Tetragonal NaHSe from first principles

NaHSe was modelled from AgHS (Aem2) by replacing Ag by Na, then replacing S by Se.

Method
VASP relaxed the cell in HSE06+D3, with PBE PAW potentials (H, Na_pv, Se), a 520 eV cutoff, Gaussian smearing of 0.02 eV, 25% exact exchange screened at 0.2 1/Å, and energies, forces and stresses corrected to twice the k-points along each axis by r2SCAN's change. A copy was also relaxed with r2SCAN+D3(BJ) (VASP).

Computing times, on virtual CPUs of a shared Intel Xeon server
Method | k-points | One run
HSE06+D3 (VASP) | 4×3×3 | 2.9 min on 1 CPU
r2SCAN+D3(BJ) (VASP) | 6×5×5 | 61 s on 1 CPU
r2SCAN+D4 (VASP) | 6×5×5 | 80 s on 1 CPU
LC-ωPBE (VASP) | 4×3×3 | 80 s on 2 CPUs
RPA@r2SCAN (VASP) | n/a | 50 min on 16 CPUs
One run is the wall time to compute the 6-atom cell from scratch, at fixed geometry with those k-points, plus any analysis of its bands, orbitals and charges, which differs between methods. Semilocal runs correct the energies, forces and stresses of HSE06+D3 (VASP) for a coarse k-mesh, and a single run's time leaves them out. The RPA's time for a cell covers about twenty starts of its program, on the primitive cell and several k-meshes, which count as one run.

A machine-learned potential finds that this structure, once disturbed, distorts and gains at least 18 meV per atom. Optical values are for the mean permittivity over polarisations, from direct transitions, broadened by 0.1 eV or more, and lack excitons, local fields and phonons. They have a k-mesh of their own (16×14×14), which can leave them a few per cent off. The onset of absorption is not the band gap. In tests on known crystals, it was typically 23% too low in PBEsol and 8% too low in r2SCAN. HSE06+D3 (VASP): In tests on layered crystals, this functional mostly had a layer's own lattice within 1%, but put the layers 2 to 3% too far apart. The HSE06+D3 k-mesh is coarse, which can put its gap about 0.05 eV off.

Structure
The crystal is tetragonal (P4/nmm). Its primitive cell in extended XYZ format, in Å:
6
Lattice="4.2284 0 0 0 3.9254 3.9254 0 -3.9254 3.9254" pbc="T T T"
H 2.426 -1.963 3.677
H 1.803 1.963 3.677
Se 0.963 -1.963 3.677
Se 3.265 1.963 3.677
Na 0 0 1.714
Na 0 0 5.64

Properties
Property | HSE06+D3 | r2SCAN+D3(BJ)
Band gap (eV) | 3.41 | 2.96
Formation energy (eV/atom) | n/a | −0.692
Volume per atom (Å³) | 21.72 | 20.68
Onset of strong absorption (10 per μm), in eV | n/a | 4.91

In HSE06+D3 the gap is indirect; the conduction edge is mainly Se s and Na s. LC-ωPBE typically makes a semiconductor's gap 4.5 eV too wide. The hybrid LC-ωPBE in the program VASP disagrees on the band gap, giving 8.30 eV. BEEF-vdW in the program VASP disagrees on the volume per atom, giving 25.56 Å³.

Stability
At 0 K, rev-vdW-DF2 in the program VASP finds it unstable against strain, though rev-vdW-DF2 in the program Quantum ESPRESSO finds no imaginary vibration at the zone centre. The RPA's numerical error is about 5 meV per atom in a crystal with a clear gap and 15 in one without, or at times three times that, so it doesn't resolve smaller differences. In RPA@r2SCAN (VASP), at the HSE06+D3 geometry, this crystal's formation energy from the elements is −0.701 eV/atom.